Relaxed structures: Sc3In2AlN6

The amount of C in Sc3In2AlN6 was varied, by putting it in place of one N atom (next to 4 In and 2 Sc) in cells of 24 and 12 atoms. In each cell the atoms and the lattice relaxed.

Sc3In2AlN6 (P2/m), relaxed in r2SCAN+D3(BJ)-ATM:
{"group": "P2/m", "cell": {"a": 5.501, "b": 3.153, "c": 7.765, "beta": 90.3}, "sites": [["Al", "1a", 0, 0, 0], ["In", "2m", 0.3318, 0, 0.3278], ["N", "1c", 0, 0, 0.5], ["N", "1h", 0.5, 0.5, 0.5], ["N", "2m", 0.3181, 0, 0.8419], ["N", "2n", 0.1504, 0.5, 0.1487], ["Sc", "1e", 0.5, 0.5, 0], ["Sc", "2n", 0.1634, 0.5, 0.6715]]}

Sc3In2AlN6 (P2/m), relaxed in HSE06:
{"group": "P2/m", "cell": {"a": 5.499, "b": 3.153, "c": 7.762, "beta": 90.28}, "sites": [["Al", "1a", 0, 0, 0], ["In", "2m", 0.3316, 0, 0.3281], ["N", "1c", 0, 0, 0.5], ["N", "1h", 0.5, 0.5, 0.5], ["N", "2m", 0.319, 0, 0.8415], ["N", "2n", 0.1509, 0.5, 0.1493], ["Sc", "1e", 0.5, 0.5, 0], ["Sc", "2n", 0.1636, 0.5, 0.6717]]}

C substituting for N (next to 4 In and 2 Sc) in Sc3In2AlN6 (P2/m), 8.33% C, spin-polarized, relaxed in r2SCAN:
{"group": "C2/m", "cell": {"a": 11.06, "b": 6.325, "c": 9.538, "beta": 124.75}, "sites": [["Al", "4g", 0, 0.2447, 0], ["C", "2c", 0, 0, 0.5], ["In", "8j", 0.0034, 0.249, 0.6732], ["N", "2d", 0, 0.5, 0.5], ["N", "4f", 0.25, 0.25, 0.5], ["N", "4i", 0.0007, 0, 0.852], ["N", "4i", 0.0026, 0.5, 0.85], ["N", "8j", 0.2343, 0.2489, 0.155], ["Sc", "4i", 0.2404, 0.5, 0.323], ["Sc", "4i", 0.245, 0, 0.3283], ["Sc", "4i", 0.2498, 0, 0.0006]]}

C substituting for N (next to 4 In and 2 Sc) in Sc3In2AlN6 (P2/m), 8.33% C, spin-polarized, relaxed in PBEsol:
{"group": "C2/m", "cell": {"a": 11.03, "b": 6.287, "c": 9.494, "beta": 124.65}, "sites": [["Al", "4g", 0, 0.246, 0], ["C", "2c", 0, 0, 0.5], ["In", "8j", 0.0035, 0.2485, 0.6735], ["N", "2d", 0, 0.5, 0.5], ["N", "4f", 0.25, 0.25, 0.5], ["N", "4i", 0.0005, 0, 0.8521], ["N", "4i", 0.0028, 0.5, 0.8507], ["N", "8j", 0.2344, 0.2489, 0.155], ["Sc", "4i", 0.2413, 0.5, 0.3244], ["Sc", "4i", 0.2448, 0, 0.3281], ["Sc", "4i", 0.2498, 0, 0.0005]]}

C substituting for N (next to 4 In and 2 Sc) in Sc3In2AlN6 (P2/m), 8.33% C, spin-polarized, relaxed in r2SCAN+D3(BJ)-ATM:
{"group": "C2/m", "cell": {"a": 11.031, "b": 6.31, "c": 9.515, "beta": 124.76}, "sites": [["Al", "4g", 0, 0.2451, 0], ["C", "2c", 0, 0, 0.5], ["In", "8j", 0.0035, 0.249, 0.6733], ["N", "2d", 0, 0.5, 0.5], ["N", "4f", 0.25, 0.25, 0.5], ["N", "4i", 0.0007, 0, 0.852], ["N", "4i", 0.0026, 0.5, 0.8502], ["N", "8j", 0.2344, 0.2489, 0.155], ["Sc", "4i", 0.2407, 0.5, 0.3233], ["Sc", "4i", 0.2451, 0, 0.3284], ["Sc", "4i", 0.2497, 0, 0.0005]]}

C substituting for N (next to 4 In and 2 Sc) in Sc3In2AlN6 (P2/m), 8.33% C, spin-polarized, relaxed in HSE06:
{"group": "C2/m", "cell": {"a": 11.028, "b": 6.31, "c": 9.515, "beta": 124.75}, "sites": [["Al", "4g", 0, 0.2446, 0], ["C", "2c", 0, 0, 0.5], ["In", "8j", 0.0034, 0.2491, 0.6734], ["N", "2d", 0, 0.5, 0.5], ["N", "4f", 0.25, 0.25, 0.5], ["N", "4i", 0.0007, 0, 0.8516], ["N", "4i", 0.0027, 0.5, 0.8496], ["N", "8j", 0.235, 0.2489, 0.1554], ["Sc", "4i", 0.2403, 0.5, 0.3228], ["Sc", "4i", 0.2451, 0, 0.3284], ["Sc", "4i", 0.2499, 0, 0.0006]]}

C substituting for N (next to 4 In and 2 Sc) in Sc3In2AlN6 (P2/m), 16.7% C, relaxed in r2SCAN:
12
Lattice="0 -3.1518 0 -5.5644 0 0.0621 0.0873 0 -7.8837" pbc="T T T"
N -4.64 -1.576 -6.664
N -1.659 0 -6.658
Sc -0.823 -1.576 -5.32
In -3.657 0 -5.277
C -2.739 -1.576 -3.911
N 0.044 0 -3.942
Sc -4.654 -1.576 -2.502
In -1.821 0 -2.545
N -0.837 -1.576 -1.158
N -3.818 0 -1.163
Sc -2.782 -1.576 0.031
Al 0 0 0

C substituting for N (next to 4 In and 2 Sc) in Sc3In2AlN6 (P2/m), 16.7% C, relaxed in PBEsol:
12
Lattice="0 -3.1394 0 -5.5383 0 0.0674 0.0948 0 -7.8527" pbc="T T T"
N -4.612 -1.57 -6.636
N -1.643 0 -6.631
Sc -0.81 -1.57 -5.296
In -3.626 0 -5.255
C -2.722 -1.57 -3.893
N 0.047 0 -3.926
Sc -4.634 -1.57 -2.49
In -1.818 0 -2.531
N -3.8 0 -1.154
N -0.832 -1.57 -1.15
Sc -2.769 -1.57 0.034
Al 0 0 0

C substituting for N (next to 4 In and 2 Sc) in Sc3In2AlN6 (P2/m), 16.7% C, relaxed in r2SCAN+D3(BJ)-ATM:
12
Lattice="0 -3.1439 0 -5.5497 0 0.0604 0.0849 0 -7.8641" pbc="T T T"
N -4.63 -1.572 -6.649
N -1.657 0 -6.642
Sc -0.823 -1.572 -5.305
In -3.648 0 -5.267
C -2.732 -1.572 -3.902
N 0.042 0 -3.932
Sc -4.642 -1.572 -2.498
In -1.817 0 -2.537
N -0.835 -1.572 -1.154
N -3.808 0 -1.162
Sc -2.775 -1.572 0.03
Al 0 0 0

C substituting for N (next to 4 In and 2 Sc) in Sc3In2AlN6 (P2/m), 16.7% C, relaxed in HSE06:
12
Lattice="0 -3.1393 0 -5.5528 0 0.0555 0.0779 0 -7.8714" pbc="T T T"
N -4.637 -1.57 -6.657
N -1.67 0 -6.646
Sc -0.83 -1.57 -5.312
In -3.661 0 -5.28
C -2.737 -1.57 -3.908
N 0.039 0 -3.936
Sc -4.645 -1.57 -2.504
In -1.814 0 -2.536
N -0.838 -1.57 -1.159
N -3.805 0 -1.17
Sc -2.776 -1.57 0.028
Al 0 0 0
